Tetragonal Sr2WO4 from first principles

This crystal was built from Sr2MoO4 (I4/mmm) by replacing Mo by W.

Method
Structure relaxed by PBEsol in the program Quantum ESPRESSO. Relaxed separately: the machine-learned potential PET-OMat-S.

Computing times, on virtual CPUs of a shared server
Method | k-points | One run
PBEsol (Quantum ESPRESSO) | 10×10×10 | 3 min on 8 CPUs
LAK (VASP) | 10×10×10 | not given
PET-OMat-S | n/a | under 1 s on 1 CPU
One run is the wall time to compute the 7-atom cell from scratch, at fixed geometry with those k-points, plus any analysis of its bands, orbitals and charges, which differs between methods.

A machine-learned potential finds that this structure, once disturbed, distorts and gains at least 15 meV per atom. The density of states is a broadened average over interpolated bands, and can be 20% or more from the value at the Fermi level itself.

Structure
The crystal is tetragonal (I4/mmm). Its primitive cell in POSCAR format:
Sr2WO4
1.0
0 0 3.8877
-3.8877 0 0
1.9439 -6.3958 1.9439
O Sr W
4 2 1
Direct
0.5 0 0
0 0.5 0
0.8364 0.1636 0.3272
0.1636 0.8364 0.6728
0.3506 0.6494 0.2987
0.6494 0.3506 0.7013
0 0 0

Properties
Method | Formation energy (eV/atom) | Volume per atom (Å³) | Bulk modulus (GPa) | Density of states at E_F (states/eV per atom)
PBEsol | −2.568 | 13.81 | n/a | 0.33
PET-OMat-S | n/a | 15.24 | 117 | n/a

It has no band gap in PBEsol, and the states at the Fermi level are mainly W d.

Stability
At 0 K, PET-OMat-S finds it unstable, with imaginary vibration in a supercell of 56 atoms (down to 716i cm⁻¹).